Relaxed structures: ScAuGa

In ScAuGa, one Au atom in 9 (next to 6 Ga and 3 Sc) was replaced by Li or Ni. All runs used one cell of 27 atoms, in which the atoms and the lattice relaxed.

ScAuGa (P31m), relaxed in r2SCAN:
{"group": "P31m", "cell": {"a": 7.291, "c": 3.557}, "sites": [["Au", "1a", 0, 0, 0.9999], ["Au", "2b", "1/3", "2/3", 0.5001], ["Ga", "3c", 0, 0.7285, 0.4999], ["Sc", "3c", 0, 0.393, 0]]}

ScAuGa (started in P31m), relaxed in PBEsol:
{"group": "P-62m", "cell": {"a": 7.267, "c": 3.505}, "sites": [["Au", "1b", 0, 0, 0.5], ["Au", "2c", "1/3", "2/3", 0], ["Ga", "3f", 0, 0.2728, 0], ["Sc", "3g", 0, 0.6077, 0.5]]}

ScAuGa (started in P31m), relaxed in HSE06:
{"group": "P-62m", "cell": {"a": 7.324, "c": 3.538}, "sites": [["Au", "1b", 0, 0, 0.5], ["Au", "2c", "1/3", "2/3", 0], ["Ga", "3f", 0, 0.2717, 0], ["Sc", "3g", 0, 0.6082, 0.5]]}

Li substituting for Au (next to 6 Ga and 3 Sc) in ScAuGa (P31m), 1 in 9, relaxed in r2SCAN:
{"group": "R3m", "cell": {"a": 12.773, "c": 10.309}, "sites": [["Au", "3a", 0, 0, 0.3094], ["Au", "3a", 0, 0, 0.6949], ["Au", "18c", 0.0049, 0.3373, 0.1671], ["Ga", "9b", 0.17, 0.085, 0.5021], ["Ga", "9b", 0.1852, 0.0926, 0.1448], ["Ga", "9b", 0.1907, 0.0953, 0.8522], ["Li", "3a", 0, 0, 0.9913], ["Sc", "9b", 0.0639, 0.5319, 0.6653], ["Sc", "9b", 0.0766, 0.5383, 0.9973], ["Sc", "9b", 0.0793, 0.5397, 0.3388]]}

Li substituting for Au (next to 6 Ga and 3 Sc) in ScAuGa (P31m), 1 in 9, relaxed in PBEsol:
{"group": "R3m", "cell": {"a": 12.728, "c": 10.159}, "sites": [["Au", "3a", 0, 0, 0.3089], ["Au", "3a", 0, 0, 0.6949], ["Au", "18c", 0.0046, 0.3371, 0.167], ["Ga", "9b", 0.1708, 0.0854, 0.502], ["Ga", "9b", 0.1862, 0.0931, 0.1454], ["Ga", "9b", 0.191, 0.0955, 0.8519], ["Li", "3a", 0, 0, 0.9922], ["Sc", "9b", 0.0649, 0.5325, 0.6654], ["Sc", "9b", 0.0766, 0.5383, 0.9972], ["Sc", "9b", 0.0797, 0.5398, 0.3387]]}

Li substituting for Au (next to 6 Ga and 3 Sc) in ScAuGa (P31m), 1 in 9, relaxed in HSE06:
{"group": "R3m", "cell": {"a": 12.796, "c": 10.32}, "sites": [["Au", "3a", 0, 0, 0.3105], ["Au", "3a", 0, 0, 0.6941], ["Au", "18c", 0.0046, 0.3372, 0.1671], ["Ga", "9b", 0.1702, 0.0851, 0.5023], ["Ga", "9b", 0.1846, 0.0923, 0.1457], ["Ga", "9b", 0.1902, 0.0951, 0.8512], ["Li", "3a", 0, 0, 0.9914], ["Sc", "9b", 0.0637, 0.5319, 0.6653], ["Sc", "9b", 0.0763, 0.5382, 0.9972], ["Sc", "9b", 0.0788, 0.5394, 0.3389]]}

Ni substituting for Au (next to 6 Ga and 3 Sc) in ScAuGa (P31m), 1 in 9, relaxed in r2SCAN:
{"group": "R3m", "cell": {"a": 12.648, "c": 10.416}, "sites": [["Au", "3a", 0, 0, 0.3192], ["Au", "3a", 0, 0, 0.6722], ["Au", "18c", 0.0003, 0.335, 0.1667], ["Ga", "9b", 0.1741, 0.087, 0.8514], ["Ga", "9b", 0.1769, 0.0885, 0.4957], ["Ga", "9b", 0.1812, 0.0906, 0.1524], ["Ni", "3a", 0, 0, 0.0101], ["Sc", "9b", 0.0692, 0.5346, 0.9988], ["Sc", "9b", 0.0736, 0.5368, 0.6667], ["Sc", "9b", 0.0754, 0.5377, 0.3346]]}

Ni substituting for Au (next to 6 Ga and 3 Sc) in ScAuGa (P31m), 1 in 9, relaxed in PBEsol:
{"group": "R3m", "cell": {"a": 12.591, "c": 10.288}, "sites": [["Au", "3a", 0, 0, 0.3196], ["Au", "3a", 0, 0, 0.6717], ["Au", "18c", 0.0015, 0.3333, 0.5], ["Ga", "9b", 0.1747, 0.0874, 0.8508], ["Ga", "9b", 0.1779, 0.089, 0.4955], ["Ga", "9b", 0.1818, 0.0909, 0.1532], ["Ni", "3a", 0, 0, 0.01], ["Sc", "9b", 0.0692, 0.5346, 0.9987], ["Sc", "9b", 0.0743, 0.5371, 0.6669], ["Sc", "9b", 0.0756, 0.5378, 0.3345]]}

Ni substituting for Au (next to 6 Ga and 3 Sc) in ScAuGa (P31m), 1 in 9, relaxed in HSE06:
{"group": "R3m", "cell": {"a": 12.704, "c": 10.359}, "sites": [["Au", "3a", 0, 0, 0.3211], ["Au", "3a", 0, 0, 0.6768], ["Au", "18c", 0.0005, 0.3325, 0.5], ["Ga", "9b", 0.1765, 0.0882, 0.4982], ["Ga", "9b", 0.1777, 0.0889, 0.8508], ["Ga", "9b", 0.179, 0.0895, 0.1508], ["Ni", "3a", 0, 0, 0.0024], ["Sc", "9b", 0.0711, 0.5355, 0.9989], ["Sc", "9b", 0.0733, 0.5366, 0.666], ["Sc", "9b", 0.0758, 0.5379, 0.3352]]}
